Relaxed structures: Ga3AlP2Sb2

In Ga3AlP2Sb2, one P atom in 8 was replaced by Ge, Se or Te. All runs used one cell of 32 atoms, in which the atoms and the lattice relaxed.

Ga3AlP2Sb2 (C2), relaxed in r2SCAN:
{"group": "C2", "cell": {"a": 12.88, "b": 5.809, "c": 5.807, "beta": 116.77}, "sites": [["Al", "2b", 0, 0.2107, 0.5], ["Ga", "2a", 0, 0.7876, 0], ["Ga", "4c", 0.25, 0.2503, 0.2862], ["P", "4c", 0.1254, 0.9996, 0.375], ["Sb", "4c", 0.1247, 0.5009, 0.8755]]}

Ga3AlP2Sb2 (C2), relaxed in PBEsol:
{"group": "C2", "cell": {"a": 12.83, "b": 5.793, "c": 5.793, "beta": 116.82}, "sites": [["Al", "2b", 0, 0.2102, 0.5], ["Ga", "2a", 0, 0.7885, 0], ["Ga", "4c", 0.25, 0.2502, 0.2867], ["P", "4c", 0.1256, 0.9994, 0.3749], ["Sb", "4c", 0.1247, 0.5011, 0.8758]]}

Ge substituting for P in Ga3AlP2Sb2 (C2), 1 in 8, relaxed in r2SCAN:
32
Lattice="-2.5966 5.8049 5.1906 -2.5879 -5.7899 5.1783 13.0055 -0.0097 0.0222" pbc="T T T"
Sb 4.616 0.003 0.683
Ga 8.956 -1.476 1.483
Ga 2.56 1.435 1.484
P 0.708 -0.007 1.921
Al 5.219 -1.692 2.622
Al -1.197 1.238 2.599
P 3.253 -2.901 3.246
Ge 9.748 0.006 3.248
P 3.247 2.894 3.254
Ga 1.392 -1.462 3.69
Ga 7.854 1.474 3.684
Sb -0.645 -2.91 4.549
Sb 5.835 0.015 4.564
Sb -0.638 2.935 4.553
Ga 3.939 -4.116 5.189
Ga -2.538 -1.208 5.225
Ga 3.866 1.638 5.195
Ga 10.391 4.556 5.206
Sb 8.477 -2.891 5.847
Sb 1.907 0.007 5.813
Sb 8.439 2.903 5.844
Ga 6.427 -1.441 6.685
Ga -0.104 1.467 6.682
P 4.544 -2.856 7.127
P 4.541 2.861 7.132
P -1.93 0.003 7.179
Al 2.586 -1.648 7.759
Al 9.107 1.224 7.794
P 7.161 0.002 8.443
Ga -1.162 -1.423 8.934
Ga 5.316 1.451 8.907
Sb 3.26 0.005 9.716

Ge substituting for P in Ga3AlP2Sb2 (C2), 1 in 8, relaxed in PBEsol:
32
Lattice="-2.5885 5.7854 5.1742 -2.5829 -5.7759 5.1665 12.9564 -0.0062 0.014" pbc="T T T"
Sb 4.608 0.005 0.681
Ga 8.915 -1.469 1.476
Ga 2.554 1.429 1.478
P 0.71 -0.01 1.91
Al 5.199 -1.692 2.616
Al -1.192 1.23 2.588
P 3.234 -2.894 3.235
Ge 9.713 0.007 3.235
P 3.23 2.882 3.243
Ga 1.38 -1.462 3.673
Ga 7.821 1.471 3.663
Sb -0.649 -2.903 4.539
Sb -0.639 2.927 4.539
Sb 5.811 0.016 4.55
Ga 3.924 -4.099 5.17
Ga -2.536 -1.202 5.214
Ga 3.844 1.633 5.176
Ga 10.348 4.548 5.181
Sb 8.445 -2.881 5.825
Sb 1.89 0.005 5.789
Sb 8.402 2.897 5.817
Ga 6.401 -1.44 6.665
Ga -0.114 1.461 6.663
P 4.524 -2.847 7.102
P 4.522 2.846 7.105
P -1.924 -0.003 7.163
Al 2.567 -1.647 7.732
Al 9.067 1.217 7.763
P 7.127 -0.001 8.414
Ga -1.161 -1.422 8.911
Ga 5.294 1.446 8.875
Sb 3.244 0.003 9.684

Se substituting for P in Ga3AlP2Sb2 (C2), 1 in 8, relaxed in r2SCAN:
32
Lattice="-2.6081 5.8548 5.2418 -2.5869 -5.845 5.2414 12.8848 -0.0234 -0.0516" pbc="T T T"
Sb 4.525 -0.008 0.653
Ga 2.491 1.458 1.5
P 0.652 -0.009 1.952
Al 5.15 -1.709 2.592
Al -1.212 1.297 2.609
Se 9.653 -0.031 3.24
P 3.212 -2.932 3.258
P 3.2 2.917 3.259
Ga 1.384 -1.454 3.718
Ga 7.672 1.565 3.732
Sb -0.619 -2.953 4.579
Sb 5.746 -0.021 4.556
Sb -0.663 2.938 4.603
Ga 3.839 -4.161 5.21
Ga 3.821 1.671 5.204
Ga -2.593 4.629 5.232
Ga -2.516 -1.345 5.392
Sb 8.335 -2.949 5.848
Sb 1.893 -0.001 5.865
Sb 8.386 2.911 5.869
Ga 6.265 4.299 6.543
Ga 6.324 -1.447 6.705
Ga -0.118 1.472 6.739
P 4.473 -2.899 7.145
P -1.945 0.008 7.247
P 4.462 2.89 7.168
Al 2.527 -1.684 7.814
Al -3.903 1.225 7.874
P 7.048 -0.019 8.474
Ga 5.223 1.455 8.927
Ga -1.207 -1.455 8.997
Sb 3.155 0.025 9.748

Se substituting for P in Ga3AlP2Sb2 (C2), 1 in 8, relaxed in PBEsol:
32
Lattice="-2.5982 5.8402 5.2301 -2.5851 -5.8364 5.2323 12.8259 -0.0145 -0.0663" pbc="T T T"
Sb 4.502 -0.003 0.643
Ga 2.473 1.458 1.498
P 0.649 -0.012 1.946
Al 5.121 -1.707 2.579
Al -1.211 1.295 2.604
P 3.188 -2.926 3.247
Se 9.597 -0.026 3.221
P 3.18 2.91 3.248
Ga 1.374 -1.45 3.705
Ga 7.633 1.562 3.714
Sb 5.711 -0.02 4.54
Sb -0.619 -2.946 4.571
Sb -0.658 2.932 4.597
Ga 3.811 -4.146 5.194
Ga 3.8 1.677 5.187
Ga -2.582 4.621 5.221
Ga -2.517 -1.341 5.374
Sb 8.284 -2.939 5.818
Sb 1.883 -0.001 5.847
Sb 8.348 2.91 5.843
Ga 6.233 4.299 6.521
Ga 6.284 -1.442 6.684
Ga -0.123 1.466 6.726
P 4.448 -2.896 7.122
P 4.44 2.885 7.143
P -1.94 0.003 7.227
Al 2.506 -1.689 7.792
Al -3.893 1.215 7.859
P 7.004 -0.018 8.446
Ga 5.189 1.452 8.893
Ga -1.212 -1.454 8.97
Sb 3.128 0.027 9.718

Se substituting for P in Ga3AlP2Sb2 (C2), 1 in 8, relaxed in HSE06:
32
Lattice="-2.6176 5.8329 5.2305 -2.6053 -5.8285 5.2316 12.9798 -0.0134 -0.0387" pbc="T T T"
Sb 4.572 -0.003 0.659
Ga 2.517 1.45 1.491
P 0.662 -0.008 1.946
Al 5.189 -1.703 2.596
Al -1.212 1.288 2.601
Se 9.732 -0.019 3.242
P 3.238 -2.915 3.252
P 3.23 2.911 3.253
Ga 1.395 -1.453 3.715
Ga 7.725 1.556 3.738
Sb -0.624 -2.938 4.568
Sb 5.787 -0.018 4.557
Sb -0.66 2.931 4.59
Ga 3.876 -4.144 5.208
Ga 3.854 1.665 5.201
Ga -2.605 4.604 5.218
Ga -2.535 -1.346 5.381
Sb 8.403 -2.929 5.854
Sb 1.911 0.001 5.862
Sb 8.454 2.91 5.864
Ga 6.32 4.281 6.534
Ga 6.375 -1.442 6.703
Ga -0.115 1.464 6.725
P 4.509 -2.88 7.146
P -1.956 0.009 7.236
P 4.503 2.885 7.163
Al 2.551 -1.68 7.81
Al 9.056 1.208 7.815
P 7.113 -0.005 8.467
Ga 5.267 1.451 8.926
Ga -1.209 -1.456 8.984
Sb 3.19 0.028 9.735

Te substituting for P in Ga3AlP2Sb2 (C2), 1 in 8, relaxed in r2SCAN:
32
Lattice="-2.6005 5.8627 5.2559 -2.6206 -5.8836 5.2692 12.9544 0.0222 -0.0492" pbc="T T T"
Sb 4.607 0.011 0.677
Ga 2.558 1.46 1.498
P 0.712 -0.016 1.933
Al 5.169 -1.713 2.616
Al -1.086 1.368 2.582
P 3.22 -2.937 3.272
Te 9.704 0 3.258
P 3.233 2.936 3.27
Ga 1.376 -1.468 3.728
Ga 7.61 1.652 3.764
Sb -0.616 -2.989 4.606
Sb 5.747 -0.015 4.584
Sb -0.631 2.97 4.632
Ga 3.862 -4.16 5.233
Ga 3.807 1.662 5.219
Ga 10.357 4.655 5.19
Ga -2.506 -1.417 5.509
Sb 8.37 -2.931 5.871
Sb 1.872 -0.003 5.872
Sb 8.443 2.947 5.889
Ga 6.256 4.262 6.496
Ga 6.345 -1.432 6.744
Ga -0.13 1.474 6.769
P 4.468 -2.874 7.167
P 4.469 2.869 7.185
P -1.949 -0.003 7.315
Al 2.51 -1.676 7.827
Al 9.028 1.232 7.858
P 7.094 -0.001 8.509
Ga 5.255 1.459 8.964
Ga -1.195 -1.458 9.072
Sb 3.172 0.021 9.763

Te substituting for P in Ga3AlP2Sb2 (C2), 1 in 8, relaxed in PBEsol:
32
Lattice="-2.6003 5.8541 5.2487 -2.6044 -5.8606 5.2539 12.8949 0.0046 -0.0583" pbc="T T T"
Sb 4.585 0.006 0.673
Ga 2.543 1.452 1.496
P 0.71 -0.021 1.927
Al 5.149 -1.718 2.605
Al -1.081 1.368 2.577
Te 9.65 -0.014 3.244
P 3.202 -2.934 3.262
P 3.204 2.922 3.262
Ga 1.373 -1.463 3.713
Ga 7.575 1.64 3.749
Sb -0.611 -2.978 4.594
Sb 5.712 -0.018 4.57
Sb -0.637 2.968 4.629
Ga 3.848 -4.143 5.216
Ga 3.782 1.663 5.205
Ga 10.301 4.638 5.172
Ga -2.496 -1.404 5.495
Sb 8.322 -2.932 5.845
Sb 1.854 -0.001 5.854
Sb 8.4 2.932 5.872
Ga 6.221 4.25 6.477
Ga 6.315 -1.43 6.723
Ga -0.137 1.474 6.757
P 4.449 -2.867 7.142
P 4.443 2.858 7.164
P -1.943 0.003 7.3
Al 2.494 -1.674 7.803
Al 8.98 1.217 7.833
P 7.05 -0.008 8.484
Ga 5.227 1.455 8.934
Ga -1.19 -1.445 9.048
Sb 3.147 0.028 9.734

Te substituting for P in Ga3AlP2Sb2 (C2), 1 in 8, relaxed in HSE06:
32
Lattice="-2.6316 5.8528 5.2498 -2.6352 -5.8616 5.2579 13.0426 0.0038 -0.0616" pbc="T T T"
Sb 4.632 0.005 0.671
Ga 2.572 1.449 1.49
P 0.713 -0.01 1.93
Al 5.206 -1.717 2.608
Al -1.095 1.367 2.575
Te 9.764 0 3.235
P 3.243 -2.927 3.258
P 3.247 2.926 3.258
Ga 1.383 -1.472 3.717
Ga 7.656 1.634 3.755
Sb -0.624 -2.972 4.596
Sb 5.783 -0.015 4.572
Sb -0.642 2.966 4.622
Ga 3.891 -4.155 5.219
Ga 3.825 1.649 5.209
Ga -2.621 4.62 5.231
Ga -2.531 -1.411 5.497
Sb 8.421 -2.933 5.847
Sb 1.872 -0.002 5.862
Sb 8.49 2.933 5.869
Ga 6.291 4.234 6.467
Ga 6.391 -1.446 6.719
Ga -0.14 1.469 6.753
P 4.494 -2.864 7.155
P 4.487 2.865 7.173
P -1.971 0.011 7.304
Al 2.523 -1.674 7.815
Al 9.084 1.221 7.832
P 7.134 0.001 8.48
Ga 5.281 1.448 8.941
Ga -1.21 -1.459 9.048
Sb 3.187 0.031 9.742
